Au5Ni3Sn8 (P-3m1)

Au5Ni3Sn8 was modelled from Au5Cu3Sn8 (P-3m1; itself made from AuSn by substitution) by replacing Cu by Ni.

Structure relaxed by PBEsol in the program Quantum ESPRESSO. Relaxed separately: the machine-learned potential PET-OMat-S.

Computing times, on virtual CPUs of a shared server
Method | k-points | One run
PBEsol (Quantum ESPRESSO) | 8×8×2 | 4.5 min on 16 CPUs
r2SCAN (VASP) | 8×8×2 | not given
PET-OMat-S | n/a | under 1 s on 1 CPU
One run is the wall time to compute the 16-atom cell from scratch, at fixed geometry with those k-points, plus any analysis of its bands, orbitals and charges, which differs between methods.

The density of states is a broadened average over interpolated bands, and can be 20% or more from the value at the Fermi level itself. The properties listed below are for a state with no moment on Ni.

data_Au5Ni3Sn8
_symmetry_space_group_name_H-M 'P-3m1'
_symmetry_Int_Tables_number 164
_cell_length_a 4.147
_cell_length_b 4.147
_cell_length_c 21.429
_cell_angle_alpha 90
_cell_angle_beta 90
_cell_angle_gamma 120
loop_
_atom_site_label
_atom_site_fract_x
_atom_site_fract_y
_atom_site_fract_z
Ni1 0 0 0.1215
Ni2 0 0 0.5
Sn1 0.3333 0.6667 0.1729
Sn2 0.6667 0.3333 0.3105
Sn3 0.6667 0.3333 0.07
Sn4 0.3333 0.6667 0.4483
Au1 0 0 0.2429
Au2 0 0 0.3783
Au3 0 0 0

Method | Formation energy (eV/atom) | Volume per atom (Å³) | Bulk modulus (GPa) | Density of states within 0.4 eV of E_F (states/eV per atom)
PBEsol | −0.252 | 19.95 | n/a | 0.41
PET-OMat-S | −0.218 | 21.03 | 83 | n/a

It has no band gap in PBEsol.

At 0 K, PET-OMat-S finds no imaginary vibration in a supercell of 64 atoms.